Relaxed structures: AmOBr

The amount of Y in a sheet of AmOBr was varied, by putting it in place of one Am atom in cells of 24 and 12 atoms. In each cell the atoms and the in-plane lattice relaxed.

A sheet of AmOBr, spin-polarized, relaxed in PBEsol:
6
Lattice="3.8575 0 0 0 3.8575 0 0 0 18.5337" pbc="T T F"
Br 1.929 0 6.441
Am 0 1.929 8.049
O 0 0 9.267
O 1.929 1.929 9.267
Am 1.929 0 10.485
Br 0 1.929 12.093

Y substituting for Am in a sheet of AmOBr, 12.5% Y, spin-polarized, relaxed in PBEsol:
24
Lattice="7.7052 0 0 0 7.7052 0 0 0 18.5337" pbc="T T F"
Br 1.926 0 6.447
Br 5.779 3.853 6.438
Br 5.779 0 6.453
Br 1.926 3.853 6.453
Am 0 1.926 8.053
Am 3.852 1.926 8.053
Am 0 5.779 8.053
Am 3.852 5.779 8.053
O 0.018 0 9.284
O 3.835 0 9.284
O 1.926 1.909 9.284
O 5.779 1.93 9.269
O 3.857 3.853 9.269
O 7.701 3.853 9.269
O 1.926 5.796 9.284
O 5.779 5.775 9.269
Y 1.926 0 10.422
Am 5.779 0 10.479
Am 1.926 3.853 10.479
Am 5.779 3.853 10.492
Br 0.037 1.889 12.078
Br 3.816 1.889 12.078
Br 0.037 5.816 12.078
Br 3.816 5.816 12.078

Y substituting for Am in a sheet of AmOBr, 25% Y, spin-polarized, relaxed in PBEsol:
12
Lattice="-3.8497 3.8497 0 -3.8497 -3.8497 0 0 0 18.5337" pbc="T T F"
Br -5.775 0 6.447
Br -1.925 0 6.469
Am -3.85 -1.925 8.061
Am -3.85 1.925 8.061
O -5.775 -1.902 9.286
O -7.676 0 9.286
O -3.873 0 9.286
O -5.775 1.902 9.286
Y -5.775 0 10.425
Am -1.925 0 10.469
Br -3.85 -1.925 12.064
Br -3.85 1.925 12.064
